Relaxed structures: Sb2STe2

In Sb2STe2, a fraction x of the Te atoms was replaced by Se. Every composition used one cell of 10 atoms with 4 of these sites, and the atoms and the lattice relaxed.

Sb2STe2 (C2/m), relaxed in r2SCAN+D3(BJ) (our DFT code):
{"group": "C2/m", "cell": {"a": 7.195, "b": 4.148, "c": 10.274, "beta": 103.6}, "sites": [["S", "2a", 0, 0, 0], ["Sb", "4i", 0.1101, 0.5, 0.8339], ["Te", "4i", 0.2188, 0, 0.6595]]}

Sb2STe2 (C2/m), relaxed in rVV10 (our DFT code):
{"group": "C2/m", "cell": {"a": 7.353, "b": 4.241, "c": 10.233, "beta": 103.94}, "sites": [["S", "2a", 0, 0, 0], ["Sb", "4i", 0.1089, 0.5, 0.8287], ["Te", "4i", 0.2162, 0, 0.6505]]}

Sb2STe2 (C2/m), relaxed in vdW-DF2 (VASP):
{"group": "C2/m", "cell": {"a": 7.538, "b": 4.348, "c": 10.779, "beta": 103.53}, "sites": [["S", "2a", 0, 0, 0], ["Sb", "4i", 0.1099, 0.5, 0.8315], ["Te", "4i", 0.22, 0, 0.6611]]}

Sb2STe2 (C2/m), relaxed in r2SCAN+D4 (VASP):
{"group": "C2/m", "cell": {"a": 7.201, "b": 4.154, "c": 10.334, "beta": 103.54}, "sites": [["S", "2a", 0, 0, 0], ["Sb", "4i", 0.1103, 0.5, 0.8351], ["Te", "4i", 0.2192, 0, 0.6613]]}

Sb4S2Te3Se (Pm), relaxed in rVV10 (our DFT code):
{"group": "Pm", "cell": {"a": 7.282, "b": 4.201, "c": 10.128, "beta": 103.79}, "sites": [["S", "1a", 0.0049, 0, 0.9945], ["S", "1b", 0.4938, 0.5, 0.9989], ["Sb", "1a", 0.3895, 0, 0.1747], ["Sb", "1a", 0.5986, 0, 0.8198], ["Sb", "1b", 0.1148, 0.5, 0.8249], ["Sb", "1b", 0.8923, 0.5, 0.171], ["Se", "1a", 0.2248, 0, 0.665], ["Te", "1a", 0.789, 0, 0.3527], ["Te", "1b", 0.2797, 0.5, 0.3563], ["Te", "1b", 0.7124, 0.5, 0.6422]]}

Sb2STeSe (P2/m), relaxed in r2SCAN+D3(BJ) (our DFT code):
{"group": "P2/m", "cell": {"a": 7.027, "b": 4.067, "c": 10.042, "beta": 102.16}, "sites": [["S", "1a", 0, 0, 0], ["S", "1e", 0.5, 0.5, 0], ["Sb", "2m", 0.3918, 0, 0.1784], ["Sb", "2n", 0.1182, 0.5, 0.8297], ["Se", "2m", 0.2321, 0, 0.6718], ["Te", "2n", 0.273, 0.5, 0.3575]]}

Sb2STeSe (P2/m), relaxed in rVV10 (our DFT code):
{"group": "P2/m", "cell": {"a": 7.184, "b": 4.162, "c": 9.984, "beta": 102.68}, "sites": [["S", "1a", 0, 0, 0], ["S", "1e", 0.5, 0.5, 0], ["Sb", "2m", 0.394, 0, 0.1833], ["Sb", "2n", 0.1165, 0.5, 0.8244], ["Se", "2m", 0.2272, 0, 0.662], ["Te", "2n", 0.2762, 0.5, 0.3662]]}

Sb2STeSe (P2/m), relaxed in vdW-DF2 (VASP):
{"group": "P2/m", "cell": {"a": 7.362, "b": 4.263, "c": 10.47, "beta": 102.01}, "sites": [["S", "1a", 0, 0, 0], ["S", "1e", 0.5, 0.5, 0], ["Sb", "2m", 0.3915, 0, 0.1803], ["Sb", "2n", 0.1194, 0.5, 0.8274], ["Se", "2m", 0.2343, 0, 0.672], ["Te", "2n", 0.2707, 0.5, 0.3559]]}

Sb2STeSe (P2/m), relaxed in r2SCAN+D4 (VASP):
{"group": "P2/m", "cell": {"a": 7.033, "b": 4.069, "c": 10.097, "beta": 102.05}, "sites": [["S", "1a", 0, 0, 0], ["S", "1e", 0.5, 0.5, 0], ["Sb", "2m", 0.391, 0, 0.177], ["Sb", "2n", 0.1188, 0.5, 0.8307], ["Se", "2m", 0.2335, 0, 0.6738], ["Te", "2n", 0.2721, 0.5, 0.3558]]}

Sb2STeSe (P2/m), relaxed in LDA (CP2K):
{"group": "P2/m", "cell": {"a": 6.991, "b": 4.049, "c": 9.665, "beta": 102.77}, "sites": [["S", "1a", 0, 0, 0], ["S", "1e", 0.5, 0.5, 0], ["Sb", "2m", 0.3936, 0, 0.182], ["Sb", "2n", 0.1166, 0.5, 0.8251], ["Se", "2m", 0.2264, 0, 0.6599], ["Te", "2n", 0.2772, 0.5, 0.3691]]}

Sb4S2TeSe3 (Pm), relaxed in r2SCAN+D3(BJ) (our DFT code):
{"group": "Pm", "cell": {"a": 7.102, "b": 4.02, "c": 9.897, "beta": 103.64}, "sites": [["S", "1a", 0.0215, 0, 0.998], ["S", "1b", 0.4748, 0.5, 0.994], ["Sb", "1a", 0.3745, 0, 0.1684], ["Sb", "1a", 0.6034, 0, 0.809], ["Sb", "1b", 0.1231, 0.5, 0.8244], ["Sb", "1b", 0.9001, 0.5, 0.189], ["Se", "1a", 0.2376, 0, 0.6593], ["Se", "1b", 0.2665, 0.5, 0.3353], ["Se", "1b", 0.7075, 0.5, 0.6557], ["Te", "1a", 0.791, 0, 0.3668]]}

Sb4S2TeSe3 (Pm), relaxed in rVV10 (our DFT code):
{"group": "Pm", "cell": {"a": 7.14, "b": 4.118, "c": 9.865, "beta": 103.9}, "sites": [["S", "1a", 0.0055, 0, 0.9945], ["S", "1b", 0.4914, 0.5, 0.9975], ["Sb", "1a", 0.3868, 0, 0.1785], ["Sb", "1a", 0.6018, 0, 0.8119], ["Sb", "1b", 0.1081, 0.5, 0.8144], ["Sb", "1b", 0.9017, 0.5, 0.1864], ["Se", "1a", 0.223, 0, 0.6483], ["Se", "1b", 0.2792, 0.5, 0.3466], ["Se", "1b", 0.7108, 0.5, 0.6497], ["Te", "1a", 0.7918, 0, 0.3721]]}

Sb2SSe2 (C2/m), relaxed in vdW-DF2 (VASP):
{"group": "C2/m", "cell": {"a": 7.228, "b": 4.172, "c": 10.148, "beta": 103.75}, "sites": [["S", "2a", 0, 0, 0], ["Sb", "4i", 0.1039, 0.5, 0.813], ["Se", "4i", 0.2168, 0, 0.6509]]}

Sb2SSe2 (C2/m), relaxed in LDA (CP2K):
{"group": "C2/m", "cell": {"a": 6.864, "b": 3.96, "c": 9.359, "beta": 104.25}, "sites": [["S", "2a", 0, 0, 0], ["Sb", "4i", 0.1027, 0.5, 0.8097], ["Se", "4i", 0.2116, 0, 0.6362]]}
